Relaxed structures: Sc8Fe3RuPd4

Hydrostatic pressure was applied to Sc8Fe3RuPd4. The atoms and the lattice relaxed at each pressure.

Sc8Fe3RuPd4 (I4/mmm), at 3 GPa, relaxed in r2SCAN (VASP):
{"group": "I4/mmm", "cell": {"a": 6.382, "c": 12.7}, "sites": [["Fe", "2b", 0, 0, 0.5], ["Fe", "4c", 0, 0.5, 0], ["Pd", "4d", 0, 0.5, 0.25], ["Pd", "4e", 0, 0, 0.2495], ["Ru", "2a", 0, 0, 0], ["Sc", "16m", 0.2477, 0.2477, 0.3832]]}

Sc8Fe3RuPd4 (I4/mmm), at 3 GPa, relaxed in PBEsol (VASP):
{"group": "I4/mmm", "cell": {"a": 6.311, "c": 12.601}, "sites": [["Fe", "2b", 0, 0, 0.5], ["Fe", "4c", 0, 0.5, 0], ["Pd", "4d", 0, 0.5, 0.25], ["Pd", "4e", 0, 0, 0.2489], ["Ru", "2a", 0, 0, 0], ["Sc", "16m", 0.2475, 0.2475, 0.3831]]}

Sc8Fe3RuPd4 (I4/mmm), at 6 GPa, relaxed in r2SCAN (VASP):
{"group": "I4/mmm", "cell": {"a": 6.339, "c": 12.612}, "sites": [["Fe", "2b", 0, 0, 0.5], ["Fe", "4c", 0, 0.5, 0], ["Pd", "4d", 0, 0.5, 0.25], ["Pd", "4e", 0, 0, 0.2494], ["Ru", "2a", 0, 0, 0], ["Sc", "16m", 0.2476, 0.2476, 0.3831]]}

Sc8Fe3RuPd4 (I4/mmm), at 6 GPa, relaxed in PBEsol (VASP):
{"group": "I4/mmm", "cell": {"a": 6.27, "c": 12.516}, "sites": [["Fe", "2b", 0, 0, 0.5], ["Fe", "4c", 0, 0.5, 0], ["Pd", "4d", 0, 0.5, 0.25], ["Pd", "4e", 0, 0, 0.2488], ["Ru", "2a", 0, 0, 0], ["Sc", "16m", 0.2473, 0.2473, 0.3831]]}

Sc8Fe3RuPd4 (I4/mmm), at 9 GPa, relaxed in r2SCAN (VASP):
{"group": "I4/mmm", "cell": {"a": 6.3, "c": 12.531}, "sites": [["Fe", "2b", 0, 0, 0.5], ["Fe", "4c", 0, 0.5, 0], ["Pd", "4d", 0, 0.5, 0.25], ["Pd", "4e", 0, 0, 0.2493], ["Ru", "2a", 0, 0, 0], ["Sc", "16m", 0.2474, 0.2474, 0.383]]}

Sc8Fe3RuPd4 (I4/mmm), at 9 GPa, relaxed in PBEsol (VASP):
{"group": "I4/mmm", "cell": {"a": 6.232, "c": 12.439}, "sites": [["Fe", "2b", 0, 0, 0.5], ["Fe", "4c", 0, 0.5, 0], ["Pd", "4d", 0, 0.5, 0.25], ["Pd", "4e", 0, 0, 0.2487], ["Ru", "2a", 0, 0, 0], ["Sc", "16m", 0.2472, 0.2472, 0.383]]}

Sc8Fe3RuPd4 (I4/mmm), at 12 GPa, relaxed in r2SCAN (VASP):
{"group": "I4/mmm", "cell": {"a": 6.263, "c": 12.457}, "sites": [["Fe", "2b", 0, 0, 0.5], ["Fe", "4c", 0, 0.5, 0], ["Pd", "4d", 0, 0.5, 0.25], ["Pd", "4e", 0, 0, 0.2492], ["Ru", "2a", 0, 0, 0], ["Sc", "16m", 0.2473, 0.2473, 0.3829]]}

Sc8Fe3RuPd4 (I4/mmm), at 12 GPa, relaxed in PBEsol (VASP):
{"group": "I4/mmm", "cell": {"a": 6.197, "c": 12.368}, "sites": [["Fe", "2b", 0, 0, 0.5], ["Fe", "4c", 0, 0.5, 0], ["Pd", "4d", 0, 0.5, 0.25], ["Pd", "4e", 0, 0, 0.2487], ["Ru", "2a", 0, 0, 0], ["Sc", "16m", 0.2471, 0.2471, 0.3829]]}
